Computed properties of Ge5SiAsP5 (Cm)

The starting structure is that of GeP (C2/m), with 1/6 of the P replaced by As and 1/6 of the Ge replaced by Si in one ordered arrangement.

How was it computed?
Our DFT code relaxed the cell in PBE+D3(BJ), with our DFT code's soft PAW datasets, plane waves to 420 eV, Gaussian smearing of 0.02 eV. That geometry also served for the hybrid HSE06@PBE (GPAW). A copy was also relaxed with r2SCAN+D3(BJ) (our DFT code).

Computing times, on virtual CPUs of a shared Intel Xeon (Granite Rapids) server
Method | k-points | One run
PBE+D3(BJ) (our DFT code) | 7×7×3 | 2.3 min on 2 CPUs
r2SCAN+D3(BJ) (our DFT code) | 7×7×3 | 53 s on 4 CPUs
HSE06@PBE (GPAW) | 4×4×2 | not given
One run is the wall time to compute the 12-atom cell from scratch, at fixed geometry with those k-points, plus any analysis of its bands, orbitals and charges, which differs between methods.

The formation energy's elemental references include orthorhombic P.

What does the calculation predict?
Band gap (eV): PBE+D3(BJ) gives 0.34, HSE06@PBE gives 0.73, r2SCAN+D3(BJ) gives 0.87
Formation energy (eV/atom): PBE+D3(BJ) gives −0.036, r2SCAN+D3(BJ) gives −0.047
Volume per atom (Å³): PBE+D3(BJ) gives 20.08, r2SCAN+D3(BJ) gives 21.44
Bulk modulus (GPa): PBE+D3(BJ) gives 43

In PBE+D3(BJ) the gap is indirect; the valence edge is mainly P p and Ge p; the conduction edge is mainly P p and Ge s.

What is known of its stability?
At 0 K, PBE+D3(BJ) finds no imaginary vibration at the zone centre.

Where are the atoms?
The crystal is monoclinic (Cm). Its primitive cell in POSCAR format:
Ge5SiAsP5
1.0
0 -3.6723 0
-7.3353 1.8362 -0.4744
1.8729 0 -8.8239
Si P Ge As
1 5 5 1
Direct
0.6267 0.2534 0.9317
0.039 0.0781 0.8494
0.9711 0.9422 0.1688
0.6458 0.2916 0.1856
0.6604 0.3207 0.5416
0.3296 0.6593 0.4559
0.3794 0.7587 0.0717
0.7482 0.4963 0.7814
0.2477 0.4954 0.2109
0.0684 0.1368 0.5954
0.9251 0.8501 0.4126
0.3587 0.7174 0.795